Magnetic moments of Eu2Ag12As7 (P-6)

The starting structure is that of Y2Ni12As7 (P-6), with Y replaced by Eu, and Ni replaced by Ag.

Method
VASP relaxed the atoms and the lattice in PBE+U, with PBE PAW potentials (As, Ag, Eu), a 520 eV cutoff, Gaussian smearing of 0.1 eV, U = 6 eV on Eu f and 3×3×6 k-points along the computed cell's own vectors. The spins are collinear and spin–orbit coupling is left out, so no moment has an orbital part. An atom's moment is the part within a sphere round it, so the atoms' moments needn't add up to the cell's. In a test, a search of spin orders like the one below ended with antiparallel spins for three in four known antiferromagnets, and with parallel ones for seven in eight ferromagnets.

Computing times, on virtual CPUs of a shared server
Method | k-points | Work | Runs | Total CPU time
PBE+U (VASP) | 3×3×6 | 1 cell of 21 atoms, relaxed | 7 | 22 h
A total includes any relaxation, mostly from another method's geometry, and further runs for band edges, spin states, other properties or references, whose cells and meshes can differ.

The PBE+U formation energy is against the pure elements, each relaxed by the same method, and has no fitted corrections. In a test on known compounds, such values lay typically 0.05 eV per atom from measured enthalpies, and over 0.18 in one case of ten. It doesn't show whether the crystal is stable against other compounds.

Structure
The crystal is hexagonal, P-6 (No. 174), with a = 10.773 Å, c = 4.296 Å. These and the sites are of the conventional cell, and the computed one has 21 atoms.

Element | Site | Position | Spin moment in PBE+U (μB)
As | 3j | 0.1260, 0.4210, 0 | −0.02
As | 3k | 0.4229, 0.2930, 1/2 | −0.02
As | 1a | 0, 0, 0 | 0.00
Ag | 3j | 0.0503, 0.6272, 0 | −0.01
Ag | 3j | 0.2798, 0.1172, 0 | 0.00
Ag | 3k | 0.4246, 0.0383, 1/2 | −0.01
Ag | 3k | 0.1323, 0.2171, 1/2 | 0.00
Eu | 1e | 2/3, 1/3, 0 | 6.72
Eu | 1d | 1/3, 2/3, 1/2 | 6.72

Results
Net spin moment of the 21-atom cell: PBE+U gives 13.91 μB
Formation energy: PBE+U gives −0.153 eV/atom
Volume: PBE+U gives 20.56 Å³ per atom

In PBE+U the state given has parallel spins, and no gap or one of under 0.1 eV. Its spins started with sizes of 7 μB on Eu. The crystal was first relaxed from a start with parallel spins, and one other pattern of signs was then tried at that geometry. The first state is the one given. The other had antiparallel spins that cancel, and lay within 1 meV per atom of Eu of it, above or below. So small a difference leaves the true order open. The relaxation kept the symmetry of the atoms and their starting spins. Any distortions of under 0.02 Å were then averaged out.